Relaxed structures: Ga4PAs3

In Ga4PAs3, every Ga atom was replaced by Al or In. Each began in the structure of Ga4PAs3, and the atoms and the lattice relaxed within its symmetry.

Ga4PAs3 (Pm), relaxed in TPSS (VASP):
{"group": "Pm", "cell": {"a": 6.564, "b": 3.986, "c": 6.902, "beta": 90.01}, "sites": [["As", "1a", 0.8727, 0, 0.836], ["As", "1b", 0.3732, 0.5, 0.666], ["As", "1b", 0.8748, 0.5, 0.3304], ["Ga", "1a", 0.0107, 0, 0.1668], ["Ga", "1a", 0.4958, 0, 0.8409], ["Ga", "1b", 0.4966, 0.5, 0.3261], ["Ga", "1b", 0.9969, 0.5, 0.6664], ["P", "1a", 0.3754, 0, 0.1674]]}

Ga4PAs3 (Pm), relaxed in PBE+D3(BJ) (SIESTA):
{"group": "Pm", "cell": {"a": 6.58, "b": 3.993, "c": 6.912, "beta": 90.01}, "sites": [["As", "1a", 0.8723, 0, 0.1638], ["As", "1b", 0.3733, 0.5, 0.3342], ["As", "1b", 0.8745, 0.5, 0.6697], ["Ga", "1a", 0.0112, 0, 0.8332], ["Ga", "1a", 0.4956, 0, 0.1586], ["Ga", "1b", 0.4966, 0.5, 0.6745], ["Ga", "1b", 0.9971, 0.5, 0.3336], ["P", "1a", 0.3754, 0, 0.8323]]}

Al4PAs3 (Pm), relaxed in TPSS (VASP):
{"group": "Pm", "cell": {"a": 6.55, "b": 3.99, "c": 6.91, "beta": 90.0}, "sites": [["Al", "1a", 0.0103, 0, 0.1668], ["Al", "1a", 0.4955, 0, 0.8407], ["Al", "1b", 0.4959, 0.5, 0.3261], ["Al", "1b", 0.9968, 0.5, 0.6665], ["As", "1a", 0.8729, 0, 0.8361], ["As", "1b", 0.3739, 0.5, 0.6657], ["As", "1b", 0.8748, 0.5, 0.3305], ["P", "1a", 0.3759, 0, 0.1676]]}

Al4PAs3 (Pm), relaxed in PBE+D3(BJ) (SIESTA):
{"group": "Pm", "cell": {"a": 6.549, "b": 3.983, "c": 6.897, "beta": 90.0}, "sites": [["Al", "1a", 0.0109, 0, 0.8332], ["Al", "1a", 0.4955, 0, 0.159], ["Al", "1b", 0.4961, 0.5, 0.6742], ["Al", "1b", 0.997, 0.5, 0.3336], ["As", "1a", 0.8726, 0, 0.1638], ["As", "1b", 0.3737, 0.5, 0.3344], ["As", "1b", 0.8744, 0.5, 0.6697], ["P", "1a", 0.3759, 0, 0.8322]]}

In4PAs3 (Pm), relaxed in TPSS (VASP):
{"group": "Pm", "cell": {"a": 7.076, "b": 4.313, "c": 7.474, "beta": 90.01}, "sites": [["As", "1a", 0.8729, 0, 0.836], ["As", "1b", 0.3738, 0.5, 0.6657], ["As", "1b", 0.8747, 0.5, 0.3305], ["In", "1a", 0.0095, 0, 0.1668], ["In", "1a", 0.4957, 0, 0.84], ["In", "1b", 0.4965, 0.5, 0.327], ["In", "1b", 0.9968, 0.5, 0.6662], ["P", "1a", 0.3761, 0, 0.1677]]}

In4PAs3 (Pm), relaxed in PBE+D3(BJ) (SIESTA):
{"group": "Pm", "cell": {"a": 7.072, "b": 4.299, "c": 7.448, "beta": 90.01}, "sites": [["As", "1a", 0.8723, 0, 0.8362], ["As", "1b", 0.3734, 0.5, 0.6655], ["As", "1b", 0.8742, 0.5, 0.3304], ["In", "1a", 0.0104, 0, 0.1669], ["In", "1a", 0.4958, 0, 0.8403], ["In", "1b", 0.4968, 0.5, 0.3267], ["In", "1b", 0.9971, 0.5, 0.6662], ["P", "1a", 0.3759, 0, 0.1679]]}

Al4PAs3 (Pm), held on the lattice of Ga4PAs3, relaxed in PBEsol (VASP):
{"group": "Pm", "cell": {"a": 6.508, "b": 3.95, "c": 6.838, "beta": 90.0}, "sites": [["Al", "1a", 0.0106, 0, 0.1668], ["Al", "1a", 0.4958, 0, 0.8406], ["Al", "1b", 0.4964, 0.5, 0.3262], ["Al", "1b", 0.9971, 0.5, 0.6664], ["As", "1a", 0.8725, 0, 0.8361], ["As", "1b", 0.3736, 0.5, 0.6656], ["As", "1b", 0.8743, 0.5, 0.3303], ["P", "1a", 0.3758, 0, 0.1679]]}

Al4PAs3 (Pm), held on the lattice of Ga4PAs3, relaxed in TPSS (VASP):
{"group": "Pm", "cell": {"a": 6.564, "b": 3.986, "c": 6.902, "beta": 90.01}, "sites": [["Al", "1a", 0.0105, 0, 0.1668], ["Al", "1a", 0.4957, 0, 0.8407], ["Al", "1b", 0.4962, 0.5, 0.3261], ["Al", "1b", 0.997, 0.5, 0.6664], ["As", "1a", 0.8727, 0, 0.8361], ["As", "1b", 0.3736, 0.5, 0.6658], ["As", "1b", 0.8746, 0.5, 0.3304], ["P", "1a", 0.3757, 0, 0.1676]]}

Al4PAs3 (Pm), held on the lattice of Ga4PAs3, relaxed in PBE+D3(BJ) (SIESTA):
{"group": "Pm", "cell": {"a": 6.58, "b": 3.993, "c": 6.912, "beta": 90.01}, "sites": [["Al", "1a", 0.0109, 0, 0.8332], ["Al", "1a", 0.4957, 0, 0.159], ["Al", "1b", 0.4962, 0.5, 0.6742], ["Al", "1b", 0.9972, 0.5, 0.3336], ["As", "1a", 0.8724, 0, 0.1638], ["As", "1b", 0.3735, 0.5, 0.3343], ["As", "1b", 0.8743, 0.5, 0.6697], ["P", "1a", 0.3757, 0, 0.8322]]}
